Relaxed structures: ZnTiO3

Films of ZnTiO3 with (10-11) faces were cut to different thicknesses. Each has the bulk's composition, and bare surfaces. The in-plane lattice was held at the bulk's, and all atoms relaxed.

The (10-11) surface of ZnTiO3 (R-3), 4.2 Å film, relaxed in HSE06:
10
Lattice="5.0676 0 0 -2.5338 4.8633 0 0 0 16.6557" pbc="T T F"
Zn 0.129 1.816 6.971
O 0.924 0.084 7.31
O 3.31 1.701 7.324
O 0.909 3.557 7.265
Ti 2.577 0.168 8.1
Ti 2.49 3.363 8.556
O 1.757 1.83 9.332
O -0.924 3.447 9.346
O 1.625 4.837 9.391
Zn -0.129 1.714 9.685

The (10-11) surface of ZnTiO3 (R-3), 4.2 Å film, relaxed in PBEsol:
10
Lattice="5.0608 0 0 -2.5304 4.8335 0 0 0 16.6557" pbc="T T F"
Zn 0.128 1.798 7.007
O 0.904 0.066 7.304
O 3.304 1.709 7.323
O 0.904 3.528 7.26
Ti 2.567 0.165 8.11
Ti 2.494 3.344 8.546
O 1.757 1.8 9.332
O -0.904 3.443 9.352
O 1.626 4.815 9.396
Zn -0.128 1.712 9.648

The (10-11) surface of ZnTiO3 (R-3), 4.2 Å film, relaxed in r2SCAN:
10
Lattice="5.0712 0 0 -2.5356 4.8509 0 0 0 16.6557" pbc="T T F"
Zn 0.127 1.807 6.991
O 0.91 0.076 7.304
O 3.313 1.709 7.32
O 0.905 3.54 7.259
Ti 2.574 0.166 8.105
Ti 2.497 3.356 8.55
O 1.758 1.813 9.335
O -0.91 3.446 9.352
O 1.631 4.833 9.396
Zn -0.127 1.715 9.664

The (10-11) surface of ZnTiO3 (R-3), 8.4 Å film, relaxed in HSE06:
20
Lattice="5.0676 0 0 -2.5338 4.8633 0 0 0 20.8335" pbc="T T F"
O 3.515 1.004 6.485
Zn 0.072 1.777 7.134
O 1.426 3.22 7.423
Ti 0.29 4.751 7.601
O 1.004 0.252 7.858
O -0.855 2.825 8.652
Ti 2.628 3.638 8.88
O 3.662 0.221 9.188
Zn -0.001 1.699 10.049
O 1.832 2.455 10.215
O -1.832 4.606 10.618
Zn 2.535 0.499 10.784
O 3.939 1.978 11.645
Ti 2.439 3.424 11.953
O 0.855 4.236 12.182
O 1.53 1.947 12.976
Ti -0.29 2.31 13.232
O -1.426 3.842 13.41
Zn 2.462 0.422 13.699
O 4.086 1.194 14.348

The (10-11) surface of ZnTiO3 (R-3), 8.4 Å film, relaxed in r2SCAN:
20
Lattice="5.0712 0 0 -2.5356 4.8509 0 0 0 20.8335" pbc="T T F"
O 3.526 1.036 6.496
Zn 0.072 1.796 7.14
O 1.434 3.212 7.407
Ti 0.285 4.749 7.603
O 0.997 0.273 7.863
O -0.834 2.833 8.663
Ti 2.627 3.629 8.876
O 3.661 0.229 9.198
Zn 0.002 1.688 10.043
O 1.833 2.436 10.207
O -1.833 4.607 10.627
Zn 2.533 0.504 10.791
O 3.946 1.964 11.635
Ti 2.445 3.415 11.957
O 0.834 4.211 12.17
O 1.538 1.92 12.97
Ti -0.285 2.295 13.231
O -1.434 3.832 13.426
Zn 2.464 0.397 13.693
O 4.081 1.157 14.337

The (10-11) surface of ZnTiO3 (R-3), 12.5 Å film, relaxed in HSE06:
30
Lattice="5.0676 0 0 -2.5338 4.8633 0 0 0 25.0112" pbc="T T F"
O 3.49 0.976 6.529
Zn 0.073 1.759 7.094
O 1.432 3.211 7.398
Ti 0.276 4.729 7.663
O 0.988 0.251 7.875
O -0.821 2.817 8.606
Ti 2.636 3.591 8.83
O 3.661 0.17 9.252
Zn 0.027 1.631 9.986
O 1.882 2.377 10.134
O -1.792 4.524 10.596
Zn 2.565 0.452 10.956
O -0.986 1.971 11.647
Ti 2.534 3.312 11.833
O 0.885 4.059 12.262
O 1.649 1.671 12.749
Ti 0 2.418 13.178
O -1.547 3.758 13.364
Zn 2.503 0.414 14.055
O 4.326 1.206 14.416
O 0.652 3.352 14.877
Zn 2.507 4.099 15.025
O 1.407 0.696 15.759
Ti -0.102 2.138 16.181
O 3.355 2.912 16.405
O 4.08 0.615 17.136
Ti 2.258 1.001 17.348
O 1.101 2.519 17.614
Zn 2.461 3.971 17.917
O -0.956 4.754 18.482

The (10-11) surface of ZnTiO3 (R-3), 12.5 Å film, relaxed in PBEsol:
30
Lattice="5.0608 0 0 -2.5304 4.8335 0 0 0 25.0112" pbc="T T F"
O 3.504 0.995 6.542
Zn 0.076 1.759 7.115
O 1.437 3.174 7.386
Ti 0.278 4.696 7.667
O 0.985 0.241 7.865
O -0.795 2.799 8.64
Ti 2.633 3.56 8.829
O 3.658 0.165 9.263
Zn 0.035 1.609 9.994
O 1.879 2.344 10.135
O -1.783 4.512 10.594
Zn 2.564 0.456 10.957
O -0.983 1.949 11.641
Ti 2.531 3.298 11.836
O 0.873 4.046 12.258
O 1.657 1.649 12.753
Ti -0.001 2.396 13.175
O -1.547 3.745 13.37
Zn 2.497 0.405 14.054
O 4.313 1.183 14.417
O 0.651 3.35 14.876
Zn 2.495 4.086 15.017
O 1.403 0.695 15.748
Ti -0.102 2.134 16.182
O 3.325 2.895 16.371
O 4.076 0.619 17.147
Ti 2.252 0.998 17.344
O 1.093 2.52 17.626
Zn 2.455 3.936 17.896
O -0.974 4.7 18.469

The (10-11) surface of ZnTiO3 (R-3), 12.5 Å film, relaxed in r2SCAN:
30
Lattice="5.0712 0 0 -2.5356 4.8509 0 0 0 25.0112" pbc="T T F"
O 3.504 1.007 6.536
Zn 0.076 1.776 7.098
O 1.436 3.201 7.379
Ti 0.274 4.727 7.662
O 0.983 0.266 7.874
O -0.805 2.817 8.621
Ti 2.636 3.58 8.826
O 3.659 0.175 9.261
Zn 0.032 1.618 9.98
O 1.879 2.365 10.13
O -1.786 4.531 10.598
Zn 2.568 0.465 10.961
O -0.984 1.961 11.634
Ti 2.536 3.317 11.837
O 0.877 4.062 12.262
O 1.659 1.653 12.749
Ti -0.001 2.398 13.175
O -1.552 3.754 13.377
Zn 2.503 0.399 14.051
O 4.322 1.183 14.414
O 0.657 3.35 14.881
Zn 2.503 4.097 15.032
O 1.413 0.688 15.75
Ti -0.101 2.135 16.185
O 3.34 2.898 16.39
O 4.088 0.598 17.137
Ti 2.262 0.988 17.35
O 1.099 2.514 17.632
Zn 2.46 3.939 17.913
O -0.969 4.708 18.475

The (10-11) surface of ZnTiO3 (R-3), 16.7 Å film, relaxed in HSE06:
40
Lattice="5.0676 0 0 -2.5338 4.8633 0 0 0 29.1889" pbc="T T F"
O 3.478 0.965 6.527
Zn 0.063 1.757 7.081
O 1.43 3.211 7.398
Ti 0.264 4.725 7.67
O 0.981 0.271 7.9
O -0.825 2.828 8.583
Ti 2.623 3.586 8.834
O 3.659 0.169 9.253
Zn 0.036 1.624 9.947
O 1.88 2.379 10.127
O -1.79 4.513 10.61
Zn 2.565 0.45 10.957
O -0.98 1.964 11.612
Ti 2.552 3.308 11.851
O 0.884 4.034 12.258
O 1.674 1.631 12.716
Ti 0.02 2.374 13.128
O -1.549 3.704 13.408
Zn 2.528 0.359 14.03
O 4.382 1.128 14.344
O 0.686 3.269 14.845
Zn 2.539 4.038 15.159
O 1.549 0.693 15.781
Ti -0.02 2.023 16.061
O 3.394 2.766 16.473
O 4.183 0.363 16.931
Ti 2.516 1.089 17.338
O 0.98 2.433 17.577
Zn 2.503 3.947 18.232
O -0.743 4.747 18.579
O 3.187 2.018 19.062
Zn -0.036 2.773 19.242
O 1.409 4.228 19.936
Ti 2.445 0.811 20.355
O 0.825 1.569 20.606
O -0.981 4.126 21.289
Ti 2.27 4.535 21.519
O 3.638 1.186 21.791
Zn -0.063 2.64 22.108
O 1.589 3.432 22.662

The (10-11) surface of ZnTiO3 (R-3), 16.7 Å film, relaxed in PBEsol:
40
Lattice="5.0608 0 0 -2.5304 4.8335 0 0 0 29.1889" pbc="T T F"
O 3.499 0.98 6.545
Zn 0.071 1.752 7.106
O 1.438 3.169 7.389
Ti 0.27 4.687 7.676
O 0.981 0.255 7.894
O -0.796 2.804 8.623
Ti 2.624 3.549 8.838
O 3.659 0.16 9.267
Zn 0.046 1.596 9.96
O 1.88 2.34 10.134
O -1.78 4.495 10.611
Zn 2.566 0.448 10.958
O -0.977 1.938 11.609
Ti 2.551 3.289 11.859
O 0.875 4.017 12.255
O 1.682 1.603 12.723
Ti 0.021 2.347 13.128
O -1.55 3.685 13.422
Zn 2.526 0.342 14.028
O 4.367 1.105 14.347
O 0.694 3.265 14.842
Zn 2.535 4.028 15.161
O 1.55 0.685 15.767
Ti -0.021 2.023 16.061
O 3.379 2.767 16.466
O 4.186 0.353 16.934
Ti 2.51 1.081 17.33
O 0.977 2.432 17.58
Zn 2.495 3.922 18.231
O -0.75 4.708 18.577
O 3.181 2.03 19.055
Zn -0.046 2.774 19.229
O 1.402 4.21 19.922
Ti 2.437 0.821 20.351
O 0.796 1.566 20.566
O -0.981 4.115 21.295
Ti 2.26 4.516 21.513
O 3.623 1.201 21.8
Zn -0.071 2.618 22.083
O 1.562 3.39 22.644

The (10-11) surface of ZnTiO3 (R-3), 16.7 Å film, relaxed in r2SCAN:
40
Lattice="5.0712 0 0 -2.5356 4.8509 0 0 0 29.1889" pbc="T T F"
O 3.497 0.992 6.532
Zn 0.07 1.768 7.084
O 1.435 3.194 7.377
Ti 0.265 4.718 7.665
O 0.979 0.277 7.895
O -0.807 2.819 8.6
Ti 2.627 3.568 8.829
O 3.659 0.168 9.259
Zn 0.043 1.605 9.942
O 1.879 2.359 10.123
O -1.784 4.516 10.609
Zn 2.57 0.457 10.956
O -0.977 1.95 11.599
Ti 2.555 3.308 11.855
O 0.878 4.034 12.253
O 1.683 1.611 12.718
Ti 0.02 2.354 13.123
O -1.554 3.7 13.42
Zn 2.531 0.343 14.025
O 4.376 1.112 14.345
O 0.695 3.274 14.844
Zn 2.54 4.043 15.164
O 1.554 0.686 15.769
Ti -0.02 2.032 16.066
O 3.388 2.774 16.471
O 4.193 0.351 16.936
Ti 2.516 1.077 17.334
O 0.977 2.436 17.59
Zn 2.501 3.929 18.233
O -0.751 4.721 18.58
O 3.192 2.026 19.066
Zn -0.043 2.781 19.247
O 1.412 4.218 19.93
Ti 2.445 0.818 20.36
O 0.807 1.567 20.589
O -0.979 4.109 21.294
Ti 2.27 4.519 21.524
O 3.636 1.191 21.812
Zn -0.07 2.618 22.105
O 1.574 3.394 22.657

The (10-11) surface of ZnTiO3 (R-3), 16.7 Å film, relaxed in r2SCAN+D3(BJ)-ATM:
40
Lattice="5.062 0 0 -2.531 4.8368 0 0 0 29.1889" pbc="T T F"
O 3.479 1.002 6.545
Zn 0.061 1.776 7.091
O 1.431 3.196 7.386
Ti 0.255 4.714 7.68
O 0.968 0.295 7.917
O -0.806 2.826 8.609
Ti 2.615 3.567 8.84
O 3.647 0.177 9.272
Zn 0.041 1.606 9.946
O 1.872 2.36 10.131
O -1.784 4.511 10.618
Zn 2.562 0.463 10.967
O -0.978 1.948 11.602
Ti 2.549 3.304 11.861
O 0.873 4.029 12.261
O 1.68 1.608 12.719
Ti 0.019 2.349 13.126
O -1.551 3.693 13.425
Zn 2.527 0.341 14.024
O 4.366 1.108 14.345
O 0.696 3.265 14.844
Zn 2.535 4.032 15.165
O 1.551 0.68 15.764
Ti -0.019 2.024 16.063
O 3.382 2.765 16.47
O 4.189 0.344 16.928
Ti 2.513 1.069 17.328
O 0.978 2.425 17.587
Zn 2.5 3.91 18.222
O -0.747 4.699 18.57
O 3.19 2.013 19.057
Zn -0.041 2.767 19.243
O 1.415 4.196 19.917
Ti 2.447 0.806 20.349
O 0.806 1.547 20.58
O -0.968 4.078 21.272
Ti 2.276 4.496 21.509
O 3.631 1.177 21.803
Zn -0.061 2.597 22.098
O 1.583 3.371 22.644
